Tetragonal Mn2Fe5Pd from first principles

Mn2Fe5Pd was built from Mn2Fe5Co (P4mm; itself made from MnFe3 by substitution) by replacing Co by Pd.

How was it computed?
Structure relaxed by PBEsol in our DFT code. Also run on that structure: the hybrid HSE06 (our DFT code). Relaxed separately: the machine-learned potential MACE-MPA-0.

Computing times, on virtual CPUs of a shared AMD EPYC server
Method | k-points | One run
PBEsol (our DFT code) | 13×13×3 | 90 s on 1 CPU
MGGAC (VASP) | 13×13×3 | not given
r2SCAN (Quantum ESPRESSO) | 13×13×3 | not given
HSE06 (our DFT code) | 11×11×3 | 78 s on 12 CPUs
MACE-MPA-0 | n/a | under 1 s on 1 CPU
PBEsol+DMFT (w2dynamics) | 16×16×4 | not given
One run is the wall time to compute the 8-atom cell from scratch, at fixed geometry with those k-points, plus any analysis of its bands, orbitals and charges, which differs between methods. DMFT's k-points and times are for primitive cells, which can have fewer atoms, and one run covers its bands and all the iterations of its loop.

The formation energy's elemental references include antiferromagnetic fcc Mn. HSE06 tends to make a metal's bands too wide and its moments too large, so a GGA is often nearer to measurement. Bulk Mn2Fe5Pd was computed with parallel spins. At its relaxed geometry under PBEsol, the lower of two antiparallel starts ends within 15 meV per magnetic atom, so the true order is left open.

Where are the atoms?
data_Mn2Fe5Pd
_symmetry_space_group_name_H-M 'P4mm'
_symmetry_Int_Tables_number 99
_cell_length_a 2.796
_cell_length_b 2.796
_cell_length_c 11.768
_cell_angle_alpha 90
_cell_angle_beta 90
_cell_angle_gamma 90
loop_
_atom_site_label
_atom_site_fract_x
_atom_site_fract_y
_atom_site_fract_z
Mn1 0.5 0.5 0.2422
Mn2 0.5 0.5 0.7711
Fe1 0 0 0.3605
Fe2 0 0 0.1264
Fe3 0.5 0.5 0.007
Fe4 0 0 0.8906
Fe5 0.5 0.5 0.478
Pd1 0 0 0.6243

What does the calculation predict?
Property | PBEsol | HSE06 | MACE-MPA-0
Formation energy (eV/atom) | 0.073 | n/a | 0.051
Spin moment per atom (μB) | 1.84 | 2.71 | n/a
Volume per atom (Å³) | 11.50 | n/a | 12.42
Bulk modulus (GPa) | n/a | n/a | 121

It has no band gap in PBEsol, and the states at the Fermi level are mainly Fe d and Mn d. It has none in HSE06 either. Dynamical mean-field theory (PBEsol+DMFT in w2dynamics; U = 6.6 eV and J = 0.82 eV on Fe d; U = 6 eV and J = 0.76 eV on Mn d; U = 5.1 eV and J = 0.7 eV on Pd d) describes the paramagnet at 600 K. Such results depend on U and J. The paramagnet is a bad metal, in which d electrons of Mn and Fe scatter too strongly to form quasiparticles, so it has no mass enhancement. It has unscreened d moments of up to 3.3 μB.

What is known of its stability?
At 0 K, MACE-MPA-0 finds no imaginary vibration in a supercell of 32 atoms. In PBEsol it is unstable against its elements.